Relaxed structures: Ti2Pt3Se10

The amount of Al in Ti2Pt3Se10 was varied, by putting it in place of one Pt atom (site 1 of 2) in cells of 45 and 30 atoms. In each cell the atoms and the lattice relaxed.

Al substituting for Pt (site 1 of 2) in Ti2Pt3Se10 (P-3m1), 11.1% Al, relaxed in PBE+D3(BJ) (VASP):
{"group": "P31m", "cell": {"a": 6.337, "c": 26.663}, "sites": [["Al", "1a", 0, 0, 0.81], ["Pt", "1a", 0, 0, 0.0018], ["Pt", "1a", 0, 0, 0.1898], ["Pt", "2b", "1/3", "2/3", 0.0012], ["Pt", "2b", "1/3", "2/3", 0.1898], ["Pt", "2b", "1/3", "2/3", 0.8129], ["Se", "3c", 0, 0.3322, 0.8632], ["Se", "3c", 0, 0.3329, 0.6605], ["Se", "3c", 0, 0.3333, 0.4471], ["Se", "3c", 0, 0.3334, 0.2404], ["Se", "3c", 0, 0.3337, 0.0517], ["Se", "3c", 0, 0.6615, 0.7609], ["Se", "3c", 0, 0.6666, 0.5495], ["Se", "3c", 0, 0.6667, 0.3359], ["Se", "3c", 0, 0.6668, 0.1398], ["Se", "3c", 0, 0.6681, 0.951], ["Ti", "1a", 0, 0, 0.3919], ["Ti", "1a", 0, 0, 0.6055], ["Ti", "2b", "1/3", "2/3", 0.3919], ["Ti", "2b", "1/3", "2/3", 0.6048]]}

Al substituting for Pt (site 1 of 2) in Ti2Pt3Se10 (P-3m1), 16.7% Al, relaxed in PBE+D3(BJ) (VASP):
30
Lattice="3.6572 0 0 -1.8286 3.1672 0 0 0 53.2911" pbc="T T T"
Se 0 2.111 1.312
Se 1.829 1.056 3.682
Pt 0 0 5.018
Se 0 2.111 6.367
Se 1.829 1.056 8.902
Ti 0 0 10.397
Se 0 2.111 11.867
Se 1.829 1.056 14.592
Ti 0 0 16.081
Se 0 2.111 17.548
Se 1.829 1.056 20.278
Al 0 0 21.657
Se 0 2.111 23.142
Se 1.829 1.056 25.383
Pt 0 0 26.75
Se 0 2.111 28.086
Se 1.829 1.056 30.413
Pt 0 0 31.748
Se 0 2.111 33.095
Se 1.829 1.056 35.651
Ti 0 0 37.143
Se 0 2.111 38.615
Se 1.829 1.056 41.353
Ti 0 0 42.825
Se 0 2.111 44.32
Se 1.829 1.056 46.86
Pt 0 0 48.209
Se 0 2.111 49.545
Se 1.829 1.056 51.916
Pt 0 0 53.259
